Tetragonal Ni6CuAgGa4 from first principles

Ni6CuAgGa4 was built from Ni3CuAl2 (P4/mmm) by replacing 50% of the Cu by Ag in an ordered pattern, then replacing Al by Ga.

Method
The geometry is from r2SCAN (500 eV cutoff) under symmetry constraints. Values from the hybrid HSE06 and PBEsol follow a separate relaxation.

Computing times, on virtual CPUs of a shared AMD EPYC server
Method | k-points | One run
r2SCAN | 8×8×8 | 1.7 min on 1 CPU
PBEsol | 8×8×8 | 83 s on 1 CPU
r2SCAN (second run) | 8×8×8 | 99 s on 4 CPUs
HSEsol | 8×8×8 | 72 s on 16 CPUs
HSE06 | 8×8×8 | 72 s on 16 CPUs
One run is the wall time to compute the 12-atom cell from scratch, at fixed geometry with those k-points, plus any analysis of its bands, orbitals and charges, which differs between methods.

The properties listed below are for a state with no moment on Ni. HSE06 tends to make a metal's bands too wide and its moments too large, so a GGA is often nearer to measurement. The density of states is a broadened average over interpolated bands, and can be 20% or more from the value at the Fermi level itself.

Structure
The crystal is tetragonal (I4/mmm). Its primitive cell in extended XYZ format, in Å:
12
Lattice="-2.8412 2.8412 0 -2.8412 -2.8412 0 2.8412 0 8.9697" pbc="T T T"
Ga -1.421 -1.421 1.475
Ga -1.421 1.421 1.492
Ga -1.421 -1.421 7.494
Ga -1.421 1.421 7.477
Ni 0 0 0
Ni -2.841 0 0
Ni 0 0 2.838
Ni -2.841 0 2.838
Ni 0 0 6.132
Ni -2.841 0 6.132
Ag -1.421 -1.421 4.485
Cu -1.421 1.421 4.485

Properties
Property | r2SCAN | HSE06 | PBEsol
Formation energy (eV/atom) | −0.207 | −0.257 | −0.258
Volume per atom (Å³) | 12.07 | 12.22 | 11.96
Bulk modulus (GPa) | 170 | n/a | 174
Density of states within 0.4 eV of E_F (states/eV per atom) | 0.48 | 0.33 | 0.51
Shear modulus (GPa) | 45 | n/a | 42
Debye temperature from elasticity (K) | 325 | n/a | 312

It has no band gap in r2SCAN, and the states at the Fermi level are mainly Ni d. It has none in HSEsol or HSE06 either.

Stability
At 0 K, PBEsol finds no imaginary vibration at the zone centre, though the machine-learned potential PET-OMat-S finds almost no stiffness against one strain.